Crystal record: Hf2CrN3 (Immm)

The starting structure is that of HfN (Fm-3m), with 1/3 of the Hf replaced by Cr in one ordered arrangement.

Method
Our DFT code relaxed the cell in r2SCAN, with our DFT code's soft PAW datasets, plane waves to 500 eV, Gaussian smearing of 0.1 eV. That geometry also served for the hybrid HSE06 (our DFT code). A copy was also relaxed with PBEsol (our DFT code) and the machine-learned potential MACE-MPA-0.

Computing times, on virtual CPUs of a shared AMD EPYC server
Method | k-points | One run
r2SCAN (our DFT code) | 12×12×12 | 2.1 min on 2 CPUs
r2SCAN (VASP) | 12×12×12 | not given
PBEsol (our DFT code) | 12×12×12 | 2.1 min on 1 CPU
r2SCAN (our DFT code, second run) | 12×12×12 | 1.8 min on 1 CPU
HSE06 (our DFT code) | 11×11×11 | 61 s on 16 CPUs
HSE12s (our DFT code) | 11×11×11 | 70 s on 16 CPUs
MACE-MPA-0 | n/a | under 1 s on 1 CPU
PBEsol+DMFT (w2dynamics) | 12×12×12 | not given
One run is the wall time to compute the 6-atom cell from scratch, at fixed geometry with those k-points, plus any analysis of its bands, orbitals and charges, which differs between methods. DMFT's k-points and times are for primitive cells, which can have fewer atoms, and one run covers its bands and all the iterations of its loop.

r2SCAN tends to overstate a metal's moments. HSE06 tends to make a metal's bands too wide and its moments too large, so a GGA is often nearer to measurement. The density of states is a broadened average over interpolated bands, and can be 20% or more from the value at the Fermi level itself. The spins were started parallel, and another order may lie lower.

Structure
The crystal is orthorhombic (Immm). Its primitive cell in JSON:
{"lattice_angstrom": [[-3.126, 0.0, 0.0], [0.0, 4.4802, 0.0], [1.563, -2.2401, -4.6813]], "species": ["N", "N", "N", "Cr", "Hf", "Hf"], "fractional": [[0.8385, 0.3385, 0.677], [0.1615, 0.6615, 0.323], [0.5, 0.0, 0.0], [0.5, 0.5, 0.0], [0.1608, 0.1608, 0.3217], [0.8392, 0.8392, 0.6783]]}

Properties
Property | r2SCAN | HSE06 | PBEsol | MACE-MPA-0
Formation energy (eV/atom) | −1.504 | n/a | −1.407 | −1.332
Spin moment per atom (μB) | 0.43 | 0.48 | 0.36 | n/a
Volume per atom (Å³) | 10.93 | n/a | 10.60 | 10.77
Bulk modulus (GPa) | n/a | n/a | 263 | 217
Density of states at E_F (states/eV per atom) | 0.25 | 0.17 | 0.30 | n/a
Shear modulus (GPa) | n/a | n/a | 149 | 95

It has no band gap in r2SCAN, and the states at the Fermi level are mainly Hf d and Cr d. It has none in HSE06 or HSE12s either. Dynamical mean-field theory (PBEsol+DMFT in w2dynamics; U = 5.7 eV and J = 0.7 eV on Cr d; a static U of 6 eV on N p) describes the paramagnet at 600 K. Such results depend on U and J, and some true Mott insulators stay metals. The paramagnet is a bad metal, in which d electrons of Cr scatter too strongly to form quasiparticles, so it has no mass enhancement. It has unscreened d moments of up to 2.4 μB.

Stability
At 0 K, PBEsol finds no imaginary vibration at the zone centre.